Trigonal Pt3AuSb8 from first principles

The starting structure is a calculated one, made by putting other elements into a structure from the Materials Project or the Crystallography Open Database and relaxing it with the learned potential PET-OMat.

Our DFT code relaxed the cell in r2SCAN, with our DFT code's soft PAW datasets, plane waves to 500 eV, Gaussian smearing of 0.1 eV. That geometry also served for the hybrid HISS (our DFT code). A copy was also relaxed with PBEsol (our DFT code) and the machine-learned potential PET-OMat-S.

Computing times, on virtual CPUs of a shared AMD EPYC server
Method | k-points | One run
r2SCAN (our DFT code) | 5×5×5 | 85 s on 1 CPU
r2SCAN (VASP) | 5×5×5 | not given
PBEsol (our DFT code) | 5×5×5 | 50 s on 1 CPU
r2SCAN+SOC (our DFT code) | 5×5×5 | 54 s on 4 CPUs
OFR2 (VASP) | 5×5×5 | not given
HSE06 (our DFT code) | 5×5×5 | 2.8 min on 8 CPUs
HISS (our DFT code) | 5×5×5 | 62 s on 8 CPUs
PET-OMat-S | n/a | under 1 s on 1 CPU
One run is the wall time to compute the 12-atom cell from scratch, at fixed geometry with those k-points, plus any analysis of its bands, orbitals and charges, which differs between methods.

HISS tends to make a metal's bands too wide and its moments too large, so a GGA is often nearer to measurement. HISS is a doubly range-separated hybrid on PBE, with exact exchange only at middle range. The density of states is a broadened average over interpolated bands, and can be 20% or more from the value at the Fermi level itself.

Property | r2SCAN | PBEsol | PET-OMat-S | HISS
Formation energy (eV/atom) | −0.400 | −0.385 | −0.360 | n/a
Volume per atom (Å³) | 23.54 | 23.05 | 24.11 | n/a
Bulk modulus (GPa) | n/a | 110 | 97 | n/a
Density of states within 0.4 eV of E_F (states/eV per atom) | 0.29 | 0.31 | n/a | 0.24
Shear modulus (GPa) | n/a | 52 | 44 | n/a
Debye temperature from elasticity (K) | n/a | 259 | 240 | n/a
Highest phonon at Γ (cm⁻¹) | n/a | 188 | 181 | n/a

It has no band gap in r2SCAN. It has none in HSE06 or HISS either.

At 0 K, PBEsol finds no imaginary vibration at the zone centre.

The crystal is trigonal (R-3). Its primitive cell in extended XYZ format, in Å:
12
Lattice="4.6377 2.6776 3.792 -4.6377 2.6776 3.792 0 -5.3552 3.792" pbc="T T T"
Sb 0 0 1.42
Sb 0 0 9.956
Sb -1.183 2.058 7.138
Sb 1.183 -2.058 4.238
Sb -1.19 -2.054 7.138
Sb 1.19 2.054 4.238
Sb 2.374 -0.004 7.138
Sb -2.374 0.004 4.238
Pt 0 -2.678 1.896
Pt 2.319 1.339 1.896
Pt -2.319 1.339 1.896
Au 0 0 5.688